TiWNi2Zn2 (P-3m1)

This crystal was modelled from TiNbNi2Zn2 (P-3m1) by replacing Nb by W.

Method
We optimised the atoms and lattice with plane-wave r2SCAN in our DFT code, keeping the symmetry. For comparison we relaxed it with the hybrid HSE06 (our DFT code).

Computing times, on virtual CPUs of a shared Intel Xeon server
Method | k-points | One run
r2SCAN (our DFT code) | 10×10×7 | 78 s on 1 CPU
MS0 (VASP) | 10×10×7 | not given
r2SCAN+rVV10 (our DFT code) | 10×10×7 | 58 s on 1 CPU
HSE06 (our DFT code) | 8×8×6 | 73 s on 4 CPUs
HSEsol+SOC (our DFT code) | 8×8×6 | 3.3 min on 16 CPUs
One run is the wall time to compute the 6-atom cell from scratch, at fixed geometry with those k-points, plus any analysis of its bands, orbitals and charges, which differs between methods.

The properties listed below are for a state with no moment on Ni. The plasma energy is the unscreened one, from the bands' slopes on the Fermi surface, which was sampled on a fine grid of its own, and not on the k-mesh. It is not the plasmon's energy, which is shifted by transitions between bands. Among metals that have been measured, Drude fits to optical data mostly come within 10% of such values for simple and noble metals. They are up to about 40% lower for transition metals and their compounds, and lower still for strongly correlated ones. The mean over directions is a root mean square. Spin-orbit coupling can matter with W: in tests on metals with 5d elements, it lowered the plasma energy by 5% typically and 17% at most. The resistivity is only the part that phonons cause in a perfect, ordered crystal, by the Boltzmann equation with harmonic phonons and no thermal expansion. In tests, half of 74 compounds measured 1.1 to 2 times r2SCAN's value, or 1.2 to 2.1 times PBEsol's, in part from their defects. A quarter measured more, carbides often several times as much, and a few about a third less than was computed. Spin-orbit coupling is left out, and can matter with W: in tests with Ta, W, Re, Ir and Pt, leaving it out put the resistivity 4 to 36% low. The mean over directions is the inverse of the mean conductivity, and is near a polycrystal's value. HSE06 tends to make a metal's bands too wide and its moments too large, so a GGA is often nearer to measurement.

Structure
The crystal is trigonal (P-3m1). Its primitive cell in JSON:
{"lattice_angstrom": [[4.212, 0.0, 0.0], [-2.106, 3.6477, 0.0], [0.0, 0.0, 5.0686]], "species": ["Ti", "Ni", "Ni", "Zn", "Zn", "W"], "fractional": [[0.0, 0.0, 0.0], [0.3333, 0.6667, 0.2688], [0.6667, 0.3333, 0.7312], [0.3333, 0.6667, 0.7598], [0.6667, 0.3333, 0.2402], [0.0, 0.0, 0.5]]}

Properties
Property | Method and value
Formation energy (eV/atom) | r2SCAN gives −0.140, HSE06 gives −0.085
Volume per atom (Å³) | r2SCAN gives 12.98, HSE06 gives 13.06
Resistivity from phonons at 300 K (mean over directions), in μΩ cm | r2SCAN gives 29.5
Drude plasma energy (mean over directions), in eV | r2SCAN gives 3.39

It has no band gap in r2SCAN, and the states at the Fermi level are mainly W d and Ni d. It has none in HSE06 or HSEsol+SOC either.

Stability
At 0 K, r2SCAN finds no imaginary vibration in a supercell of 192 atoms, though the machine-learned potential SevenNet-0 finds it unstable, with imaginary vibration in a supercell of 48 atoms (down to 66i cm⁻¹).